Crystal record: Ti4Ag3AuZn8 (I4/mmm)

This crystal was built from TiAuZn2 (P4/mmm) by replacing 75% of the Au by Ag in an ordered pattern.

Method
Structure relaxed by PBEsol in the program VASP. Relaxed separately: the machine-learned potential MACE-MPA-0.

Computing times, on virtual CPUs of a shared Intel Xeon server
Method | k-points | One run
PBEsol (VASP) | 6×6×6 | 3 min on 6 CPUs
r2SCAN (VASP) | 6×6×6 | 3.6 min on 12 CPUs
MACE-MPA-0 | n/a | under 1 s on 1 CPU
One run is the wall time to compute the 16-atom cell from scratch, at fixed geometry with those k-points, plus any analysis of its bands, orbitals and charges, which differs between methods.

The density of states is a broadened average over interpolated bands, and can be 20% or more from the value at the Fermi level itself.

Properties
Method | Formation energy (eV/atom) | Volume per atom (Å³) | Bulk modulus (GPa) | Density of states within 0.4 eV of E_F (states/eV per atom)
PBEsol | −0.099 | 15.27 | n/a | 0.92
MACE-MPA-0 | −0.091 | 16.19 | 104 | n/a

It has no band gap in PBEsol, and the states at the Fermi level are mainly Ti d.

Stability
At 0 K, MACE-MPA-0 finds no imaginary vibration at the zone centre.

Structure
data_Ti4Ag3AuZn8
_symmetry_space_group_name_H-M 'I4/mmm'
_symmetry_Int_Tables_number 139
_cell_length_a 7.961
_cell_length_b 7.961
_cell_length_c 7.71
_cell_angle_alpha 90
_cell_angle_beta 90
_cell_angle_gamma 90
loop_
_atom_site_label
_atom_site_fract_x
_atom_site_fract_y
_atom_site_fract_z
Ti1 0.2531 0.2531 0
Zn1 0 0.2503 0.2472
Ag1 0 0.5 0
Ag2 0 0 0
Au1 0 0 0.5